Relaxed structures: LuNbO4

Biaxial strain was applied to LuNbO4 in the (001) plane. Positive strain is tensile. The atoms and the rest of the lattice relaxed, so that the only stress is the imposed one.

LuNbO4 (I41/a), +0.8% biaxial strain in the (001) plane, relaxed in HSE06 (VASP):
{"group": "I4_1/a", "origin": 2, "cell": {"a": 5.187, "c": 10.815}, "sites": [["Lu", "4a", 0, 0.25, 0.125], ["Nb", "4b", 0, 0.25, 0.625], ["O", "16f", 0.1769, 0.0013, 0.2854]]}

LuNbO4 (I41/a), +0.8% biaxial strain in the (001) plane, relaxed in PBEsol (GPAW):
{"group": "I4_1/a", "origin": 2, "cell": {"a": 5.149, "c": 10.689}, "sites": [["Lu", "4a", 0, 0.25, 0.125], ["Nb", "4b", 0, 0.25, 0.625], ["O", "16f", 0.1809, 0.4987, 0.2839]]}

LuNbO4 (I41/a), +0.8% biaxial strain in the (001) plane, relaxed in r2SCAN (VASP):
{"group": "I4_1/a", "origin": 2, "cell": {"a": 5.184, "c": 10.777}, "sites": [["Lu", "4a", 0, 0.25, 0.125], ["Nb", "4b", 0, 0.25, 0.625], ["O", "16f", 0.1802, 0.0019, 0.2844]]}

LuNbO4 (I41/a), +1.6% biaxial strain in the (001) plane, relaxed in HSE06 (VASP):
{"group": "I4_1/a", "origin": 2, "cell": {"a": 5.228, "c": 10.764}, "sites": [["Lu", "4a", 0, 0.25, 0.125], ["Nb", "4b", 0, 0.25, 0.625], ["O", "16f", 0.1744, 0.4989, 0.2852]]}

LuNbO4 (I41/a), +1.6% biaxial strain in the (001) plane, relaxed in PBEsol (GPAW):
{"group": "I4_1/a", "origin": 2, "cell": {"a": 5.19, "c": 10.637}, "sites": [["Lu", "4a", 0, 0.25, 0.125], ["Nb", "4b", 0, 0.25, 0.625], ["O", "16f", 0.1786, 0.4989, 0.2838]]}

LuNbO4 (I41/a), +1.6% biaxial strain in the (001) plane, relaxed in r2SCAN (VASP):
{"group": "I4_1/a", "origin": 2, "cell": {"a": 5.225, "c": 10.725}, "sites": [["Lu", "4a", 0, 0.25, 0.125], ["Nb", "4b", 0, 0.25, 0.625], ["O", "16f", 0.1779, 0.4982, 0.2843]]}

LuNbO4 (I41/a), +2.4% biaxial strain in the (001) plane, relaxed in HSE06 (VASP):
{"group": "I4_1/a", "origin": 2, "cell": {"a": 5.269, "c": 10.714}, "sites": [["Lu", "4a", 0, 0.25, 0.125], ["Nb", "4b", 0, 0.25, 0.625], ["O", "16f", 0.1716, 0.001, 0.285]]}

LuNbO4 (I41/a), +2.4% biaxial strain in the (001) plane, relaxed in PBEsol (GPAW):
{"group": "I4_1/a", "origin": 2, "cell": {"a": 5.231, "c": 10.587}, "sites": [["Lu", "4a", 0, 0.25, 0.125], ["Nb", "4b", 0, 0.25, 0.625], ["O", "16f", 0.176, 0.001, 0.2836]]}

LuNbO4 (I41/a), +2.4% biaxial strain in the (001) plane, relaxed in r2SCAN (VASP):
{"group": "I4_1/a", "origin": 2, "cell": {"a": 5.266, "c": 10.675}, "sites": [["Lu", "4a", 0, 0.25, 0.125], ["Nb", "4b", 0, 0.25, 0.625], ["O", "16f", 0.1753, 0.4983, 0.2841]]}

LuNbO4 (I41/a), +2.4% biaxial strain in the (001) plane, other dimensions held, relaxed in HSE06 (VASP):
{"group": "I4_1/a", "origin": 2, "cell": {"a": 5.269, "c": 10.869}, "sites": [["Lu", "4a", 0, 0.25, 0.125], ["Nb", "4b", 0, 0.25, 0.625], ["O", "16f", 0.1703, 0.0021, 0.2863]]}

LuNbO4 (I41/a), +2.4% biaxial strain in the (001) plane, other dimensions held, relaxed in PBEsol (GPAW):
{"group": "I4_1/a", "origin": 2, "cell": {"a": 5.231, "c": 10.744}, "sites": [["Lu", "4a", 0, 0.25, 0.125], ["Nb", "4b", 0, 0.25, 0.625], ["O", "16f", 0.1744, 0.0023, 0.2849]]}

LuNbO4 (I41/a), +2.4% biaxial strain in the (001) plane, other dimensions held, relaxed in r2SCAN (VASP):
{"group": "I4_1/a", "origin": 2, "cell": {"a": 5.266, "c": 10.831}, "sites": [["Lu", "4a", 0, 0.25, 0.125], ["Nb", "4b", 0, 0.25, 0.625], ["O", "16f", 0.1739, 0.4972, 0.2854]]}
